Relaxed structures: RuIrCo

In RuIrCo, every Ir atom was replaced by Al, Cu, Rh or Ag. Each began in the structure of RuIrCo, and the atoms and the lattice relaxed within its symmetry.

RuIrCo (Pmm2), spin-polarized, relaxed in PBEsol (VASP):
{"group": "Pmm2", "cell": {"a": 2.637, "b": 3.646, "c": 7.853}, "sites": [["Co", "1d", 0.5, 0.5, 0.1695], ["Co", "1d", 0.5, 0.5, 0.4948], ["Ir", "1a", 0, 0, 0.3305], ["Ir", "1a", 0, 0, 0.6616], ["Ru", "1a", 0, 0, 0.0058], ["Ru", "1d", 0.5, 0.5, 0.8378]]}

RuIrCo (Pmm2), spin-polarized, relaxed in TPSS (VASP) (doubtful):
{"group": "Pmm2", "cell": {"a": 2.66, "b": 3.667, "c": 7.92}, "sites": [["Co", "1d", 0.5, 0.5, 0.1697], ["Co", "1d", 0.5, 0.5, 0.4952], ["Ir", "1a", 0, 0, 0.3307], ["Ir", "1a", 0, 0, 0.6611], ["Ru", "1a", 0, 0, 0.0061], ["Ru", "1d", 0.5, 0.5, 0.8372]]}

RuAlCo (started in Pmm2), spin-polarized, not the ground state, relaxed in PBEsol (VASP):
{"group": "P4mm", "cell": {"a": 2.789, "c": 9.311}, "sites": [["Al", "1a", 0, 0, 0.3389], ["Al", "1a", 0, 0, 0.6463], ["Co", "1b", 0.5, 0.5, 0.1856], ["Co", "1b", 0.5, 0.5, 0.4948], ["Ru", "1a", 0, 0, 0.0093], ["Ru", "1b", 0.5, 0.5, 0.8251]]}

RuCuCo (Pmm2), spin-polarized, relaxed in PBEsol (VASP):
{"group": "Pmm2", "cell": {"a": 2.601, "b": 3.642, "c": 7.501}, "sites": [["Co", "1d", 0.5, 0.5, 0.1804], ["Co", "1d", 0.5, 0.5, 0.4947], ["Cu", "1a", 0, 0, 0.336], ["Cu", "1a", 0, 0, 0.6532], ["Ru", "1a", 0, 0, 0.0012], ["Ru", "1d", 0.5, 0.5, 0.8345]]}

RuAgCo (Pmm2), spin-polarized, unstable to distortion according to a learned potential, relaxed in PBEsol (VASP):
{"group": "Pmm2", "cell": {"a": 2.682, "b": 3.738, "c": 8.121}, "sites": [["Ag", "1a", 0, 0, 0.3291], ["Ag", "1a", 0, 0, 0.6608], ["Co", "1d", 0.5, 0.5, 0.1618], ["Co", "1d", 0.5, 0.5, 0.4929], ["Ru", "1a", 0, 0, 0.999], ["Ru", "1d", 0.5, 0.5, 0.8564]]}

RuAgCo (Pmm2), spin-polarized, unstable to distortion according to a learned potential, relaxed in TPSS (VASP):
{"group": "Pmm2", "cell": {"a": 2.705, "b": 3.788, "c": 8.152}, "sites": [["Ag", "1a", 0, 0, 0.3292], ["Ag", "1a", 0, 0, 0.6614], ["Co", "1d", 0.5, 0.5, 0.1607], ["Co", "1d", 0.5, 0.5, 0.4948], ["Ru", "1a", 0, 0, 0.9989], ["Ru", "1d", 0.5, 0.5, 0.855]]}

RuAgCo (Pmm2), held on the lattice of RuIrCo, spin-polarized, relaxed in r2SCAN (VASP):
{"group": "Pmm2", "cell": {"a": 2.674, "b": 3.691, "c": 7.946}, "sites": [["Ag", "1a", 0, 0, 0.3298], ["Ag", "1a", 0, 0, 0.6592], ["Co", "1d", 0.5, 0.5, 0.1654], ["Co", "1d", 0.5, 0.5, 0.4967], ["Ru", "1a", 0, 0, 0.9968], ["Ru", "1d", 0.5, 0.5, 0.852]]}

RuAgCo (Pmm2), held on the lattice of RuIrCo, spin-polarized, relaxed in PBEsol (VASP):
{"group": "Pmm2", "cell": {"a": 2.637, "b": 3.646, "c": 7.853}, "sites": [["Ag", "1a", 0, 0, 0.3303], ["Ag", "1a", 0, 0, 0.6596], ["Co", "1d", 0.5, 0.5, 0.1644], ["Co", "1d", 0.5, 0.5, 0.4943], ["Ru", "1a", 0, 0, 0.0009], ["Ru", "1d", 0.5, 0.5, 0.8505]]}
